MnSb2O4 (P42/mbc)

The starting structure is Materials Project mp-19231.

Method
VASP relaxed the atoms and the lattice in PBE+U, with PBE PAW potentials (O, Mn_pv, Sb), a 520 eV cutoff, Gaussian smearing of 0.05 eV, U = 3.9 eV on Mn d and 3×3×4 k-points along the computed cell's own vectors. r2SCAN was run once at that geometry, with no U, from the same starting spins. The spins are collinear and spin–orbit coupling is left out, so no moment has an orbital part. An atom's moment is the part within a sphere round it, so the atoms' moments needn't add up to the cell's. In a test, such moments on V to Ni lay typically 0.2 to 0.4 μB from measured ordered moments. In a test, a search of spin orders like the one below ended with antiparallel spins for three in four known antiferromagnets, and with parallel ones for seven in eight ferromagnets.

Computing times, on virtual CPUs of a shared Intel Xeon server
Method | k-points | Work | Runs | Total CPU time
PBE+U (VASP) | 3×3×4 | 1 cell of 28 atoms, relaxed | 6 | 1.9 h
r2SCAN (VASP) | 3×3×4 | 1 cell of 28 atoms, fixed geometry | 1 | 49 min
A total includes any relaxation, mostly from another method's geometry, and further runs for band edges, spin states, other properties or references, whose cells and meshes can differ.

The PBE+U formation energy is against the pure elements, each relaxed by the same method but with no U on Mn. It includes the fitted corrections of Wang et al. (2021) that the Materials Project uses: −0.687 eV for each O and −1.668 eV for each Mn. In a test on known compounds, such values lay typically 0.05 eV per atom from measured enthalpies, and over 0.18 in one case of ten. It doesn't show whether the crystal is stable against other compounds.

Structure
The crystal is tetragonal (P42/mbc). Its 28-atom cell in JSON:
{"lattice_angstrom": [[8.8754, 0.0, 0.0], [0.0, 8.8754, 0.0], [0.0, 0.0, 6.1431]], "species": ["O", "O", "O", "O", "O", "O", "O", "O", "O", "O", "O", "O", "O", "O", "O", "O", "Mn", "Mn", "Mn", "Mn", "Sb", "Sb", "Sb", "Sb", "Sb", "Sb", "Sb", "Sb"], "fractional": [[0.8585, 0.4, 0.5], [0.1415, 0.6, 0.5], [0.4, 0.1415, 0.0], [0.6, 0.8585, 0.0], [0.9, 0.3585, 0.0], [0.6415, 0.9, 0.5], [0.3585, 0.1, 0.5], [0.1, 0.6415, 0.0], [0.6803, 0.1803, 0.75], [0.8197, 0.6803, 0.25], [0.1803, 0.3197, 0.25], [0.3197, 0.8197, 0.75], [0.6803, 0.1803, 0.25], [0.8197, 0.6803, 0.75], [0.1803, 0.3197, 0.75], [0.3197, 0.8197, 0.25], [0.5, 0.0, 0.75], [0.0, 0.5, 0.75], [0.0, 0.5, 0.25], [0.5, 0.0, 0.25], [0.8191, 0.8312, 0.0], [0.1688, 0.8191, 0.5], [0.8312, 0.1809, 0.5], [0.1809, 0.1688, 0.0], [0.6809, 0.3312, 0.0], [0.3191, 0.6688, 0.0], [0.6688, 0.6809, 0.5], [0.3312, 0.3191, 0.5]]}

Spin moments in μB, in the same order of atoms:
PBE+U: 0.00 0.00 0.00 0.00 0.00 0.00 0.00 0.00 0.01 0.01 0.01 0.01 −0.01 −0.01 −0.01 −0.01 4.61 −4.61 4.61 −4.61 0.00 0.00 0.00 0.00 0.00 0.00 0.00 0.00
r2SCAN: 0.00 0.00 0.00 0.00 0.00 0.00 0.00 0.00 0.02 0.02 0.02 0.02 −0.02 −0.02 −0.02 −0.02 4.52 −4.52 4.52 −4.52 0.00 0.00 0.00 0.00 0.00 0.00 0.00 0.00

Results
Net spin moment of the 28-atom cell: PBE+U gives 0.00 μB, r2SCAN gives 0.00 μB
Formation energy: PBE+U gives −1.853 eV/atom
Volume: PBE+U gives 17.28 Å³ per atom

In PBE+U the state given has antiparallel spins that cancel, and a gap at the computed k-points. Its spins started with sizes of 5 μB on Mn. The crystal was first relaxed from a start with parallel spins, and two other patterns of signs were then tried at that geometry. The lower lay 18 meV per atom of Mn below the first state, so it was relaxed in its turn and is the one given. The first had parallel spins, with a net moment of 20.00 μB for this cell. An order that wasn't tried may lie lower. The relaxation kept the symmetry of the atoms and their starting spins. Any distortions of under 0.02 Å were then averaged out.

Experiment
The measured lattice constant a is 8.7107 Å at 300 K (Cumby et al., 2016), while PBE+U gives 8.875 Å. The measured lattice constant c is 5.9967 Å at 300 K (Cumby et al., 2016), while PBE+U gives 6.143 Å. The measured ordered moment of Mn is 4.32 μB at 5 K (Cumby et al., 2016; the middle of 3 reports; it includes the orbital moment), while PBE+U gives 4.61 μB.